Relaxed structures: Sc4BBi2

In Sc4BBi2, one Bi atom in 10 was replaced by Si, Sn or Sb. All runs used one cell of 35 atoms, in which the atoms and the lattice relaxed.

Sc4BBi2 (I4/mmm), relaxed in PBEsol:
{"group": "I4/mmm", "cell": {"a": 4.557, "c": 14.956}, "sites": [["B", "2a", 0, 0, 0], ["Bi", "4e", 0, 0, 0.3556], ["Sc", "4c", 0, 0.5, 0], ["Sc", "4e", 0, 0, 0.1548]]}

Sc4BBi2 (I4/mmm), relaxed in HSE06:
{"group": "I4/mmm", "cell": {"a": 4.602, "c": 15.053}, "sites": [["B", "2a", 0, 0, 0], ["Bi", "4e", 0, 0, 0.3549], ["Sc", "4c", 0, 0.5, 0], ["Sc", "4e", 0, 0, 0.154]]}

Si substituting for Bi in Sc4BBi2 (I4/mmm), 1 in 10, relaxed in r2SCAN:
{"group": "I4", "cell": {"a": 10.258, "c": 15.012}, "sites": [["B", "2a", 0, 0, 0.3964], ["B", "8c", 0.0995, 0.7003, 0.9], ["Bi", "2a", 0, 0, 0.7533], ["Bi", "8c", 0.0997, 0.6999, 0.5452], ["Bi", "8c", 0.0998, 0.6996, 0.256], ["Sc", "2a", 0, 0, 0.2368], ["Sc", "2a", 0, 0, 0.553], ["Sc", "4b", 0, 0.5, 0.4034], ["Sc", "8c", 0.0923, 0.723, 0.0556], ["Sc", "8c", 0.098, 0.1956, 0.9012], ["Sc", "8c", 0.0996, 0.6993, 0.7458], ["Sc", "8c", 0.1007, 0.2002, 0.4009], ["Si", "2a", 0, 0, 0.0345]]}

Si substituting for Bi in Sc4BBi2 (I4/mmm), 1 in 10, relaxed in PBEsol:
{"group": "I4", "cell": {"a": 10.148, "c": 14.866}, "sites": [["B", "2a", 0, 0, 0.3955], ["B", "8c", 0.0998, 0.7003, 0.9003], ["Bi", "2a", 0, 0, 0.7538], ["Bi", "8c", 0.0986, 0.6997, 0.5449], ["Bi", "8c", 0.1, 0.6992, 0.2566], ["Sc", "2a", 0, 0, 0.2352], ["Sc", "2a", 0, 0, 0.5533], ["Sc", "4b", 0, 0.5, 0.4029], ["Sc", "8c", 0.093, 0.721, 0.0564], ["Sc", "8c", 0.0979, 0.1957, 0.9017], ["Sc", "8c", 0.0998, 0.6998, 0.7451], ["Sc", "8c", 0.1009, 0.2, 0.4006], ["Si", "2a", 0, 0, 0.0341]]}

Si substituting for Bi in Sc4BBi2 (I4/mmm), 1 in 10, relaxed in HSE06:
{"group": "I4", "cell": {"a": 10.249, "c": 14.966}, "sites": [["B", "2a", 0, 0, 0.3964], ["B", "8c", 0.0995, 0.7004, 0.9], ["Bi", "2a", 0, 0, 0.7529], ["Bi", "8c", 0.0993, 0.6998, 0.5456], ["Bi", "8c", 0.0998, 0.6995, 0.2558], ["Sc", "2a", 0, 0, 0.2368], ["Sc", "2a", 0, 0, 0.5529], ["Sc", "4b", 0, 0.5, 0.4037], ["Sc", "8c", 0.092, 0.7242, 0.0557], ["Sc", "8c", 0.0981, 0.1958, 0.9009], ["Sc", "8c", 0.0995, 0.6992, 0.7459], ["Sc", "8c", 0.1008, 0.2002, 0.401], ["Si", "2a", 0, 0, 0.0344]]}

Sn substituting for Bi in Sc4BBi2 (I4/mmm), 1 in 10, relaxed in r2SCAN:
{"group": "I4", "cell": {"a": 10.288, "c": 15.088}, "sites": [["B", "2a", 0, 0, 0.3987], ["B", "8c", 0.1001, 0.6999, 0.8998], ["Bi", "2a", 0, 0, 0.7543], ["Bi", "8c", 0.0991, 0.6999, 0.5449], ["Bi", "8c", 0.0999, 0.6998, 0.2556], ["Sc", "2a", 0, 0, 0.2424], ["Sc", "2a", 0, 0, 0.5534], ["Sc", "4b", 0, 0.5, 0.4012], ["Sc", "8c", 0.0975, 0.708, 0.0547], ["Sc", "8c", 0.0992, 0.1985, 0.9005], ["Sc", "8c", 0.0998, 0.6996, 0.746], ["Sc", "8c", 0.1004, 0.1999, 0.4003], ["Sn", "2a", 0, 0, 0.0417]]}

Sn substituting for Bi in Sc4BBi2 (I4/mmm), 1 in 10, relaxed in PBEsol:
{"group": "I4", "cell": {"a": 10.179, "c": 14.941}, "sites": [["B", "2a", 0, 0, 0.3985], ["B", "8c", 0.1001, 0.7, 0.8999], ["Bi", "2a", 0, 0, 0.7548], ["Bi", "8c", 0.0989, 0.6999, 0.5446], ["Bi", "8c", 0.0999, 0.6998, 0.2561], ["Sc", "2a", 0, 0, 0.2417], ["Sc", "2a", 0, 0, 0.5541], ["Sc", "4b", 0, 0.5, 0.401], ["Sc", "8c", 0.0978, 0.7073, 0.0554], ["Sc", "8c", 0.0993, 0.1987, 0.9005], ["Sc", "8c", 0.0999, 0.6997, 0.7452], ["Sc", "8c", 0.1005, 0.1999, 0.4002], ["Sn", "2a", 0, 0, 0.0412]]}

Sn substituting for Bi in Sc4BBi2 (I4/mmm), 1 in 10, relaxed in HSE06:
{"group": "I4", "cell": {"a": 10.279, "c": 15.042}, "sites": [["B", "2a", 0, 0, 0.3987], ["B", "8c", 0.1001, 0.6999, 0.8998], ["Bi", "2a", 0, 0, 0.7539], ["Bi", "8c", 0.0989, 0.6999, 0.5452], ["Bi", "8c", 0.1, 0.6997, 0.2554], ["Sc", "2a", 0, 0, 0.2425], ["Sc", "2a", 0, 0, 0.5533], ["Sc", "4b", 0, 0.5, 0.4012], ["Sc", "8c", 0.0976, 0.7079, 0.0547], ["Sc", "8c", 0.0992, 0.1985, 0.9004], ["Sc", "8c", 0.0998, 0.6996, 0.746], ["Sc", "8c", 0.1005, 0.1999, 0.4003], ["Sn", "2a", 0, 0, 0.0419]]}

Sb substituting for Bi in Sc4BBi2 (I4/mmm), 1 in 10, relaxed in r2SCAN:
{"group": "I4", "cell": {"a": 10.287, "c": 15.074}, "sites": [["B", "2a", 0, 0, 0.399], ["B", "8c", 0.0999, 0.7001, 0.9001], ["Bi", "2a", 0, 0, 0.7548], ["Bi", "8c", 0.0995, 0.6999, 0.545], ["Bi", "8c", 0.1, 0.6998, 0.2553], ["Sb", "2a", 0, 0, 0.0422], ["Sc", "2a", 0, 0, 0.2434], ["Sc", "2a", 0, 0, 0.5536], ["Sc", "4b", 0, 0.5, 0.4006], ["Sc", "8c", 0.0985, 0.7045, 0.0544], ["Sc", "8c", 0.0995, 0.199, 0.9006], ["Sc", "8c", 0.0997, 0.7001, 0.746], ["Sc", "8c", 0.1002, 0.2, 0.4001]]}

Sb substituting for Bi in Sc4BBi2 (I4/mmm), 1 in 10, relaxed in PBEsol:
{"group": "I4", "cell": {"a": 10.176, "c": 14.927}, "sites": [["B", "2a", 0, 0, 0.3987], ["B", "8c", 0.1, 0.7001, 0.9001], ["Bi", "2a", 0, 0, 0.7552], ["Bi", "8c", 0.0993, 0.6999, 0.5446], ["Bi", "8c", 0.1, 0.6998, 0.2558], ["Sb", "2a", 0, 0, 0.0417], ["Sc", "2a", 0, 0, 0.2425], ["Sc", "2a", 0, 0, 0.5543], ["Sc", "4b", 0, 0.5, 0.4006], ["Sc", "8c", 0.0985, 0.7047, 0.0552], ["Sc", "8c", 0.0995, 0.1989, 0.9007], ["Sc", "8c", 0.0998, 0.7002, 0.7452], ["Sc", "8c", 0.1002, 0.2, 0.4001]]}

Sb substituting for Bi in Sc4BBi2 (I4/mmm), 1 in 10, relaxed in HSE06:
{"group": "I4", "cell": {"a": 10.276, "c": 15.023}, "sites": [["B", "2a", 0, 0, 0.399], ["B", "8c", 0.0999, 0.7001, 0.9001], ["Bi", "2a", 0, 0, 0.7545], ["Bi", "8c", 0.0995, 0.6999, 0.5453], ["Bi", "8c", 0.1, 0.6998, 0.2551], ["Sb", "2a", 0, 0, 0.0425], ["Sc", "2a", 0, 0, 0.2434], ["Sc", "2a", 0, 0, 0.5536], ["Sc", "4b", 0, 0.5, 0.4006], ["Sc", "8c", 0.0985, 0.7045, 0.0544], ["Sc", "8c", 0.0995, 0.1989, 0.9006], ["Sc", "8c", 0.0997, 0.7001, 0.7459], ["Sc", "8c", 0.1001, 0.2, 0.4]]}
